Crystal record: Ta6CrGa (Pm-3)

This crystal was modelled from V6CrGa (Pm-3) by replacing V by Ta.

The geometry is from r2SCAN (our DFT code, 500 eV cutoff) under symmetry constraints. Values from the hybrid HSE06 (our DFT code), PBEsol (our DFT code) and the machine-learned potential MACE-MPA-0 follow a separate relaxation.

Computing times, on virtual CPUs of a shared AMD EPYC server
Method | k-points | One run
r2SCAN (our DFT code) | 9×9×9 | 1.7 min on 2 CPUs
PBEsol (our DFT code) | 9×9×9 | 62 s on 1 CPU
v2-sregTM (VASP) | 9×9×9 | not given
r2SCAN (our DFT code, second run) | 9×9×9 | 59 s on 1 CPU
HSE06 (our DFT code) | 7×7×7 | 54 s on 12 CPUs
MACE-MPA-0 | n/a | under 1 s on 1 CPU
One run is the wall time to compute the 8-atom cell from scratch, at fixed geometry with those k-points, plus any analysis of its bands, orbitals and charges, which differs between methods.

r2SCAN tends to overstate a metal's moments. HSE06 tends to make a metal's bands too wide and its moments too large, so a GGA is often nearer to measurement. The density of states is a broadened average over interpolated bands, and can be 20% or more from the value at the Fermi level itself. The spins were started parallel, and another order may lie lower.

The crystal is cubic (Pm-3). Its primitive cell in JSON:
{"lattice_angstrom": [[5.1486, 0.0, 0.0], [0.0, 5.1486, 0.0], [0.0, 0.0, 5.1486]], "species": ["Ta", "Ta", "Ta", "Ta", "Ta", "Ta", "Cr", "Ga"], "fractional": [[0.2463, 0.0, 0.5], [0.7537, 0.0, 0.5], [0.5, 0.2463, 0.0], [0.5, 0.7537, 0.0], [0.0, 0.5, 0.2463], [0.0, 0.5, 0.7537], [0.0, 0.0, 0.0], [0.5, 0.5, 0.5]]}

Property | r2SCAN | HSE06 | PBEsol | MACE-MPA-0
Formation energy (eV/atom) | −0.058 | −0.046 | −0.044 | −0.016
Spin moment per atom (μB) | 0.14 | 0.11 | 0.09 | n/a
Volume per atom (Å³) | 17.06 | 17.22 | 16.59 | 16.89
Bulk modulus (GPa) | 190 | n/a | 201 | 140
Density of states within 0.4 eV of E_F (states/eV per atom) | 0.67 | 0.55 | 0.80 | n/a
Shear modulus (GPa) | 97 | n/a | 94 | 65

It has no band gap in r2SCAN, and the states at the Fermi level are mainly Ta d. It has none in HSE06 either.

At 0 K, PBEsol finds no imaginary vibration at the zone centre.